Relaxed structures: ScAl2N3

In ScAl2N3, every Sc atom was replaced by Ga, Y or Lu. Each began in the structure of ScAl2N3, and the atoms and the lattice relaxed within its symmetry.

ScAl2N3 (Imm2), relaxed in LDA (GPAW):
{"group": "Imm2", "cell": {"a": 3.164, "b": 9.609, "c": 4.486}, "sites": [["Al", "4d", 0, 0.3303, 0.999], ["N", "2b", 0, 0.5, 0.7842], ["N", "4d", 0, 0.1777, 0.7346], ["Sc", "2a", 0, 0, 0.9988]]}

ScAl2N3 (Imm2), relaxed in SCAN+rVV10 (VASP):
{"group": "Imm2", "cell": {"a": 3.183, "b": 9.676, "c": 4.519}, "sites": [["Al", "4d", 0, 0.3299, 0.0013], ["N", "2b", 0, 0.5, 0.21], ["N", "4d", 0, 0.1795, 0.2679], ["Sc", "2a", 0, 0, 0.0016]]}

ScAl2N3 (Imm2), relaxed in r2SCAN+rVV10 (our DFT code):
{"group": "Imm2", "cell": {"a": 3.186, "b": 9.681, "c": 4.52}, "sites": [["Al", "4d", 0, 0.33, 0.0014], ["N", "2b", 0, 0.5, 0.2119], ["N", "4d", 0, 0.1789, 0.2672], ["Sc", "2a", 0, 0, 0.001]]}

ScAl2N3 (Imm2), relaxed in HSE06 (our DFT code):
{"group": "Imm2", "cell": {"a": 3.189, "b": 9.678, "c": 4.521}, "sites": [["Al", "4d", 0, 0.3299, 0.0016], ["N", "2b", 0, 0.5, 0.2127], ["N", "4d", 0, 0.1786, 0.2669], ["Sc", "2a", 0, 0, 0.0003]]}

ScAl2N3 (Imm2), relaxed in HSEsol (our DFT code):
{"group": "Imm2", "cell": {"a": 3.174, "b": 9.635, "c": 4.498}, "sites": [["Al", "4d", 0, 0.33, 0.0014], ["N", "2b", 0, 0.5, 0.2132], ["N", "4d", 0, 0.1784, 0.2666], ["Sc", "2a", 0, 0, 0.0007]]}

GaAl2N3 (Imm2), relaxed in r2SCAN+rVV10 (our DFT code):
{"group": "Imm2", "cell": {"a": 3.118, "b": 9.351, "c": 4.404}, "sites": [["Al", "4d", 0, 0.3325, 0.9997], ["Ga", "2a", 0, 0, 0.0004], ["N", "2b", 0, 0.5, 0.2372], ["N", "4d", 0, 0.1708, 0.2565]]}

GaAl2N3 (Imm2), relaxed in HSEsol (our DFT code):
{"group": "Imm2", "cell": {"a": 3.104, "b": 9.308, "c": 4.383}, "sites": [["Al", "4d", 0, 0.3325, 0.0002], ["Ga", "2a", 0, 0, 0.9998], ["N", "2b", 0, 0.5, 0.7617], ["N", "4d", 0, 0.1704, 0.744]]}

YAl2N3 (Imm2), relaxed in r2SCAN (our DFT code):
{"group": "Imm2", "cell": {"a": 3.275, "b": 10.072, "c": 4.568}, "sites": [["Al", "4d", 0, 0.3268, 0.9969], ["N", "2b", 0, 0.5, 0.8245], ["N", "4d", 0, 0.1894, 0.7182], ["Y", "2a", 0, 0, 0.9953]]}

YAl2N3 (Imm2), relaxed in PBEsol (our DFT code):
{"group": "Imm2", "cell": {"a": 3.277, "b": 10.085, "c": 4.544}, "sites": [["Al", "4d", 0, 0.327, 0.9973], ["N", "2b", 0, 0.5, 0.8217], ["N", "4d", 0, 0.1883, 0.7195], ["Y", "2a", 0, 0, 0.9948]]}

YAl2N3 (Imm2), relaxed in SCAN+rVV10 (VASP):
{"group": "Imm2", "cell": {"a": 3.264, "b": 10.051, "c": 4.551}, "sites": [["Al", "4d", 0, 0.3268, 0.003], ["N", "2b", 0, 0.5, 0.1744], ["N", "4d", 0, 0.1895, 0.2822], ["Y", "2a", 0, 0, 0.0052]]}

YAl2N3 (Imm2), relaxed in r2SCAN+rVV10 (our DFT code):
{"group": "Imm2", "cell": {"a": 3.271, "b": 10.07, "c": 4.555}, "sites": [["Al", "4d", 0, 0.3268, 0.003], ["N", "2b", 0, 0.5, 0.1751], ["N", "4d", 0, 0.1894, 0.2818], ["Y", "2a", 0, 0, 0.0053]]}

YAl2N3 (Imm2), relaxed in HSE06 (our DFT code):
{"group": "Imm2", "cell": {"a": 3.275, "b": 10.059, "c": 4.557}, "sites": [["Al", "4d", 0, 0.3269, 0.0031], ["N", "2b", 0, 0.5, 0.177], ["N", "4d", 0, 0.1889, 0.2812], ["Y", "2a", 0, 0, 0.0044]]}

YAl2N3 (Imm2), relaxed in HSEsol (our DFT code):
{"group": "Imm2", "cell": {"a": 3.26, "b": 10.031, "c": 4.522}, "sites": [["Al", "4d", 0, 0.3269, 0.997], ["N", "2b", 0, 0.5, 0.8233], ["N", "4d", 0, 0.1887, 0.719], ["Y", "2a", 0, 0, 0.9947]]}

LuAl2N3 (Imm2), relaxed in PBEsol (our DFT code):
{"group": "Imm2", "cell": {"a": 3.245, "b": 9.926, "c": 4.546}, "sites": [["Al", "4d", 0, 0.3283, 0.0019], ["Lu", "2a", 0, 0, 0.0035], ["N", "2b", 0, 0.5, 0.1941], ["N", "4d", 0, 0.1843, 0.2743]]}

LuAl2N3 (Imm2), relaxed in LDA (GPAW):
{"group": "Imm2", "cell": {"a": 3.219, "b": 9.853, "c": 4.515}, "sites": [["Al", "4d", 0, 0.3284, 0.9984], ["Lu", "2a", 0, 0, 0.996], ["N", "2b", 0, 0.5, 0.8054], ["N", "4d", 0, 0.1841, 0.7259]]}

LuAl2N3 (Imm2), relaxed in SCAN+rVV10 (VASP):
{"group": "Imm2", "cell": {"a": 3.232, "b": 9.907, "c": 4.534}, "sites": [["Al", "4d", 0, 0.3281, 0.9981], ["Lu", "2a", 0, 0, 0.9958], ["N", "2b", 0, 0.5, 0.8092], ["N", "4d", 0, 0.1853, 0.7244]]}

LuAl2N3 (Imm2), relaxed in r2SCAN+rVV10 (our DFT code):
{"group": "Imm2", "cell": {"a": 3.238, "b": 9.91, "c": 4.549}, "sites": [["Al", "4d", 0, 0.3282, 0.0021], ["Lu", "2a", 0, 0, 0.0035], ["N", "2b", 0, 0.5, 0.1916], ["N", "4d", 0, 0.1851, 0.2754]]}

LuAl2N3 (Imm2), relaxed in HSEsol (our DFT code):
{"group": "Imm2", "cell": {"a": 3.233, "b": 9.893, "c": 4.525}, "sites": [["Al", "4d", 0, 0.328, 0.0023], ["Lu", "2a", 0, 0, 0.0034], ["N", "2b", 0, 0.5, 0.1905], ["N", "4d", 0, 0.1852, 0.2758]]}

GaAl2N3 (Imm2), held on the lattice of ScAl2N3, relaxed in r2SCAN (our DFT code):
{"group": "Imm2", "cell": {"a": 3.19, "b": 9.691, "c": 4.527}, "sites": [["Al", "4d", 0, 0.3325, 0.0004], ["Ga", "2a", 0, 0, 0.0006], ["N", "2b", 0, 0.5, 0.2366], ["N", "4d", 0, 0.1709, 0.256]]}

GaAl2N3 (Imm2), held on the lattice of ScAl2N3, relaxed in PBEsol (our DFT code):
{"group": "Imm2", "cell": {"a": 3.189, "b": 9.686, "c": 4.521}, "sites": [["Al", "4d", 0, 0.3325, 0.9996], ["Ga", "2a", 0, 0, 0.9993], ["N", "2b", 0, 0.5, 0.7627], ["N", "4d", 0, 0.1706, 0.7444]]}

GaAl2N3 (Imm2), held on the lattice of ScAl2N3, relaxed in SCAN+rVV10 (VASP):
{"group": "Imm2", "cell": {"a": 3.183, "b": 9.677, "c": 4.519}, "sites": [["Al", "4d", 0, 0.3324, 0.9995], ["Ga", "2a", 0, 0, 0.9995], ["N", "2b", 0, 0.5, 0.7644], ["N", "4d", 0, 0.1711, 0.7436]]}

GaAl2N3 (Imm2), held on the lattice of ScAl2N3, relaxed in r2SCAN+rVV10 (our DFT code):
{"group": "Imm2", "cell": {"a": 3.186, "b": 9.681, "c": 4.52}, "sites": [["Al", "4d", 0, 0.3325, 0.9996], ["Ga", "2a", 0, 0, 0.9993], ["N", "2b", 0, 0.5, 0.7634], ["N", "4d", 0, 0.1708, 0.7441]]}

GaAl2N3 (Imm2), held on the lattice of ScAl2N3, relaxed in HSE06 (our DFT code):
{"group": "Imm2", "cell": {"a": 3.189, "b": 9.678, "c": 4.521}, "sites": [["Al", "4d", 0, 0.3325, 0.9995], ["Ga", "2a", 0, 0, 0.9997], ["N", "2b", 0, 0.5, 0.7631], ["N", "4d", 0, 0.1707, 0.7441]]}

GaAl2N3 (Imm2), held on the lattice of ScAl2N3, relaxed in HSEsol (our DFT code):
{"group": "Imm2", "cell": {"a": 3.174, "b": 9.635, "c": 4.498}, "sites": [["Al", "4d", 0, 0.3326, 0.0005], ["Ga", "2a", 0, 0, 0.0005], ["N", "2b", 0, 0.5, 0.2381], ["N", "4d", 0, 0.1703, 0.2552]]}
